Relaxed structures: IrCo3Ni2

In IrCo3Ni2, every Ir atom was replaced by Ru or Rh. Each began in the structure of IrCo3Ni2, and the atoms and the lattice relaxed within its symmetry.

IrCo3Ni2 (Amm2), spin-polarized, relaxed in PBEsol:
{"group": "Amm2", "cell": {"a": 4.067, "b": 2.542, "c": 12.955}, "sites": [["Co", "2b", 0.5, 0, 0.2195], ["Co", "2b", 0.5, 0, 0.5559], ["Co", "2b", 0.5, 0, 0.8933], ["Ir", "2a", 0, 0, 0.7773], ["Ni", "2a", 0, 0, 0.1073], ["Ni", "2a", 0, 0, 0.4467]]}

RuCo3Ni2 (Amm2), spin-polarized, relaxed in r2SCAN:
{"group": "Amm2", "cell": {"a": 4.102, "b": 2.515, "c": 13.081}, "sites": [["Co", "2b", 0.5, 0, 0.2187], ["Co", "2b", 0.5, 0, 0.5567], ["Co", "2b", 0.5, 0, 0.892], ["Ni", "2a", 0, 0, 0.1074], ["Ni", "2a", 0, 0, 0.4472], ["Ru", "2a", 0, 0, 0.778]]}

RuCo3Ni2 (Amm2), spin-polarized, relaxed in PBEsol:
{"group": "Amm2", "cell": {"a": 4.031, "b": 2.5, "c": 13.01}, "sites": [["Co", "2b", 0.5, 0, 0.2195], ["Co", "2b", 0.5, 0, 0.5557], ["Co", "2b", 0.5, 0, 0.8913], ["Ni", "2a", 0, 0, 0.1086], ["Ni", "2a", 0, 0, 0.4468], ["Ru", "2a", 0, 0, 0.7781]]}

RhCo3Ni2 (Amm2), spin-polarized, relaxed in r2SCAN:
{"group": "Amm2", "cell": {"a": 4.082, "b": 2.563, "c": 12.968}, "sites": [["Co", "2b", 0.5, 0, 0.2185], ["Co", "2b", 0.5, 0, 0.5571], ["Co", "2b", 0.5, 0, 0.8934], ["Ni", "2a", 0, 0, 0.1063], ["Ni", "2a", 0, 0, 0.447], ["Rh", "2a", 0, 0, 0.7777]]}

RhCo3Ni2 (Amm2), spin-polarized, relaxed in PBEsol:
{"group": "Amm2", "cell": {"a": 4.055, "b": 2.526, "c": 12.958}, "sites": [["Co", "2b", 0.5, 0, 0.2188], ["Co", "2b", 0.5, 0, 0.5561], ["Co", "2b", 0.5, 0, 0.8929], ["Ni", "2a", 0, 0, 0.1074], ["Ni", "2a", 0, 0, 0.4471], ["Rh", "2a", 0, 0, 0.7777]]}
